Relaxed structures: SrAg4SbBi

In SrAg4SbBi, every Sb atom was replaced by P or As. Each began in the structure of SrAg4SbBi, and the atoms and the lattice relaxed within its symmetry.

SrAg4AsBi (R3m), held on the lattice of SrAg4SbBi, relaxed in PBEsol (VASP):
{"group": "R3m", "cell": {"a": 4.723, "c": 25.061}, "sites": [["Ag", "3a", 0, 0, 0.1433], ["Ag", "3a", 0, 0, 0.4347], ["Ag", "3a", 0, 0, 0.5556], ["Ag", "3a", 0, 0, 0.8527], ["As", "3a", 0, 0, 0.7465], ["Bi", "3a", 0, 0, 0.2581], ["Sr", "3a", 0, 0, 0.009]]}
